Relaxed structures: Hf2ZrTiSe8

In a sheet of Hf2ZrTiSe8, one Se atom in 16 (site 2 of 4) was replaced by S or Cl. All runs used one cell of 24 atoms, in which the atoms and the in-plane lattice relaxed.

A sheet of Hf2ZrTiSe8, relaxed in r2SCAN (VASP):
24
Lattice="7.4648 6.4639 0 -7.4648 6.4639 0 0 0 16.2119" pbc="T T F"
Se -1.849 7.544 6.534
Se 5.616 7.544 6.534
Se -3.787 4.257 6.572
Se 0.049 4.285 6.579
Se 3.678 4.257 6.572
Se -5.616 7.616 6.57
Se 1.849 7.616 6.57
Se 0.049 10.749 6.579
Hf -1.853 3.232 8.106
Ti 1.876 3.232 8.106
Hf -7.456 6.464 8.106
Zr -3.753 6.464 8.106
Hf 0.009 6.464 8.106
Zr 3.711 6.464 8.106
Hf -1.853 9.696 8.106
Ti 1.876 9.696 8.106
Se 0.049 2.179 9.633
Se -5.616 5.312 9.642
Se 1.849 5.312 9.642
Se 0.049 8.643 9.633
Se -3.787 8.671 9.64
Se 3.678 8.671 9.64
Se -1.849 5.384 9.678
Se 5.616 5.384 9.678

A sheet of Hf2ZrTiSe8, relaxed in PBEsol (VASP):
24
Lattice="7.3129 6.3466 0 -7.3129 6.3466 0 0 0 16.2119" pbc="T T F"
Se -3.726 4.182 6.547
Se 3.586 4.182 6.547
Se -1.808 7.41 6.506
Se 5.505 7.41 6.506
Se -5.492 7.484 6.545
Se 1.821 7.484 6.545
Se 0.041 4.209 6.552
Se 0.041 10.556 6.552
Hf -1.796 3.173 8.106
Ti 1.868 3.173 8.106
Zr -3.693 6.347 8.106
Hf -0.004 6.347 8.106
Zr 3.62 6.347 8.106
Hf 7.309 6.347 8.106
Hf -1.796 9.52 8.106
Ti 1.868 9.52 8.106
Se 0.041 2.137 9.66
Se -5.492 5.21 9.667
Se 1.821 5.21 9.667
Se -1.808 5.284 9.706
Se 5.505 5.284 9.706
Se -3.726 8.511 9.665
Se 0.041 8.484 9.66
Se 3.586 8.511 9.665

S substituting for Se (site 2 of 4) in a sheet of Hf2ZrTiSe8, 1 in 16, relaxed in r2SCAN (VASP):
24
Lattice="7.4486 6.4481 0 -7.4497 6.4493 0 0 0 16.2119" pbc="T T F"
Se -1.855 7.526 6.519
Se 5.617 7.525 6.522
Se 3.66 4.23 6.562
Se -3.78 4.257 6.558
Se 0.06 4.259 6.569
Se 1.844 7.595 6.554
Se 0.053 10.736 6.568
S -5.611 7.601 6.757
Hf -1.853 3.228 8.1
Ti 1.868 3.202 8.109
Hf 0.008 6.444 8.09
Zr 3.707 6.445 8.089
Hf -7.418 6.466 8.097
Zr -3.763 6.462 8.087
Hf -1.852 9.679 8.099
Ti 1.867 9.676 8.096
Se 0.034 2.182 9.649
Se -5.602 5.29 9.646
Se 1.844 5.294 9.634
Se 0.051 8.617 9.621
Se 3.668 8.643 9.629
Se -1.854 5.379 9.668
Se 5.609 5.376 9.669
Se -3.763 8.655 9.651

S substituting for Se (site 2 of 4) in a sheet of Hf2ZrTiSe8, 1 in 16, relaxed in PBEsol (VASP):
24
Lattice="7.2996 6.3316 0 -7.3034 6.336 0 0 0 16.2119" pbc="T T F"
Se -3.722 4.182 6.535
Se 0.048 4.19 6.543
Se 3.568 4.158 6.538
Se -1.816 7.394 6.495
Se 5.502 7.392 6.496
Se 1.816 7.465 6.533
Se 0.039 10.546 6.541
S -5.493 7.475 6.734
Hf 0.018 0.015 8.094
Ti 1.867 3.142 8.103
Hf -1.792 3.17 8.1
Zr -3.703 6.346 8.085
Hf -0.005 6.329 8.094
Zr 3.618 6.33 8.094
Hf -1.795 9.506 8.098
Ti 1.861 9.501 8.095
Se 0.039 8.465 9.648
Se 0.025 2.14 9.673
Se -5.483 5.192 9.667
Se 1.816 5.194 9.659
Se -1.818 5.281 9.697
Se 5.5 5.277 9.697
Se -3.709 8.501 9.673
Se 3.575 8.489 9.653

Cl substituting for Se (site 2 of 4) in a sheet of Hf2ZrTiSe8, 1 in 16, relaxed in r2SCAN (VASP):
24
Lattice="7.4348 6.4513 0 -7.437 6.4539 0 0 0 16.2119" pbc="T T F"
Se -1.888 7.517 6.506
Se 5.64 7.518 6.497
Se 1.834 7.619 6.495
Se 3.627 4.23 6.558
Se -3.749 4.275 6.559
Se 0.088 4.264 6.57
Se 0.031 10.75 6.566
Cl -5.604 7.525 6.717
Hf 0.011 6.504 8.04
Zr 3.703 6.502 8.028
Hf -1.814 3.198 8.091
Hf -1.899 9.659 8.095
Ti 1.86 9.671 8.086
Ti 1.858 3.41 8.209
Zr -3.674 6.365 8.176
Hf -0.037 12.826 8.16
Se 0.068 2.168 9.62
Se -3.789 8.649 9.629
Se 0.042 8.615 9.615
Se 3.673 8.638 9.621
Se -5.6 5.299 9.667
Se -1.813 5.365 9.688
Se 1.84 5.377 9.669
Se 5.564 5.371 9.68

Cl substituting for Se (site 2 of 4) in a sheet of Hf2ZrTiSe8, 1 in 16, relaxed in PBEsol (VASP):
24
Lattice="7.2971 6.3292 0 -7.2985 6.3307 0 0 0 16.2119" pbc="T T F"
Se 3.551 4.148 6.535
Se -3.686 4.192 6.536
Se 0.093 4.176 6.543
Se -1.855 7.372 6.48
Se 5.533 7.372 6.472
Se 1.803 7.483 6.474
Se 0.034 10.54 6.542
Cl -5.496 7.406 6.719
Hf 0.01 6.38 8.04
Zr 3.636 6.381 8.029
Hf -1.774 3.141 8.091
Hf -1.866 9.477 8.096
Ti 1.83 9.489 8.084
Ti 1.827 3.335 8.203
Zr -3.611 6.247 8.169
Hf -0.032 12.583 8.157
Se 0.07 2.13 9.646
Se 0.048 8.455 9.638
Se 3.596 8.474 9.642
Se -5.492 5.187 9.69
Se -1.778 5.262 9.711
Se 1.81 5.269 9.683
Se 5.454 5.268 9.706
Se -3.724 8.482 9.654
